Relaxed structures: ZrSn3S8

A uniaxial stress strained ZrSn3S8 along [0001]. Positive strain is tensile. Indices refer to the conventional cell of the ordered crystal (R-3m). On the cubic axes of the simpler crystal in which Sn and Zr aren't told apart, [0001] is of the type <111>. The atoms and the rest of the lattice relaxed, so that the only stress is the imposed one.

ZrSn3S8 (R-3m), -0.8% uniaxial strain along [0001], relaxed in PBE:
{"group": "R-3m", "cell": {"a": 7.481, "c": 18.102}, "sites": [["S", "6c", 0, 0, 0.2466], ["S", "18h", 0.0085, 0.5043, 0.7507], ["Sn", "9d", 0, 0.5, 0.5], ["Zr", "3a", 0, 0, 0]]}

ZrSn3S8 (R-3m), +0.8% uniaxial strain along [0001], relaxed in PBE:
{"group": "R-3m", "cell": {"a": 7.459, "c": 18.394}, "sites": [["S", "6c", 0, 0, 0.2455], ["S", "18h", 0.0093, 0.5046, 0.751], ["Sn", "9d", 0, 0.5, 0.5], ["Zr", "3a", 0, 0, 0]]}

ZrSn3S8 (R-3m), +1.6% uniaxial strain along [0001], relaxed in PBE:
{"group": "R-3m", "cell": {"a": 7.449, "c": 18.54}, "sites": [["S", "6c", 0, 0, 0.2449], ["S", "18h", 0.0096, 0.5048, 0.7512], ["Sn", "9d", 0, 0.5, 0.5], ["Zr", "3a", 0, 0, 0]]}

ZrSn3S8 (R-3m), +1.6% uniaxial strain along [0001], other dimensions held, relaxed in PBE:
{"group": "R-3m", "cell": {"a": 7.47, "c": 18.54}, "sites": [["S", "6c", 0, 0, 0.2448], ["S", "18h", 0.0105, 0.5052, 0.7513], ["Sn", "9d", 0, 0.5, 0.5], ["Zr", "3a", 0, 0, 0]]}
